Relaxed structures: HfZrSe3Te

Sheets with different numbers of (100) layers were taken from layered HfZrSe3Te, stacked as in the bulk. Indices refer to the conventional cell of the ordered crystal (Pm). Each sheet stands free in vacuum, and its atoms and in-plane lattice relaxed.

HfZrSe3Te (Pm), relaxed in PBE+D3(BJ) (VASP):
{"group": "Pm", "cell": {"a": 6.26, "b": 3.762, "c": 6.517, "beta": 90.3}, "sites": [["Hf", "1a", 0.0121, 0, 0.0051], ["Se", "1a", 0.2555, 0, 0.6712], ["Se", "1a", 0.7524, 0, 0.3299], ["Se", "1b", 0.2608, 0.5, 0.1648], ["Te", "1b", 0.7118, 0.5, 0.833], ["Zr", "1b", 0.0074, 0.5, 0.496]]}

A sheet of HfZrSe3Te (Pm), 1 layer, relaxed in PBE+D3(BJ) (VASP):
6
Lattice="6.5475 0 0 0 3.7795 0 0 0 16.4387" pbc="T T F"
Se 4.399 0 6.531
Se 1.056 1.89 6.519
Hf 0.03 0 8.066
Zr 3.254 1.89 8.075
Se 2.174 0 9.658
Te 5.456 1.89 9.964

A sheet of HfZrSe3Te (Pm), 2 layers, relaxed in PBE+D3(BJ) (VASP):
12
Lattice="6.5307 0 0 0 3.7705 0 0 0 22.6859" pbc="T T F"
Se 4.379 0 6.511
Se 1.06 1.885 6.487
Hf 0.03 0 8.038
Zr 3.241 1.885 8.064
Se 2.162 0 9.657
Te 5.446 1.885 9.921
Se 4.417 0 12.803
Se 1.093 1.885 12.78
Hf 0.065 0 14.333
Zr 3.276 1.885 14.348
Se 2.201 0 15.935
Te 5.479 1.885 16.233

A sheet of HfZrSe3Te (Pm), 3 layers, relaxed in PBE+D3(BJ) (VASP):
18
Lattice="6.5245 0 0 0 3.7675 0 0 0 28.9331" pbc="T T F"
Se 4.372 0 6.497
Se 1.056 1.884 6.474
Hf 0.027 0 8.028
Zr 3.235 1.884 8.053
Se 2.158 0 9.646
Te 5.438 1.884 9.911
Se 4.405 0 12.786
Se 1.101 1.884 12.751
Hf 0.068 0 14.305
Zr 3.271 1.884 14.337
Se 2.195 0 15.932
Te 5.48 1.884 16.186
Se 1.124 1.884 19.038
Se 4.447 0 19.06
Hf 0.098 0 20.592
Zr 3.306 1.884 20.606
Se 2.233 0 22.195
Te 5.507 1.884 22.494
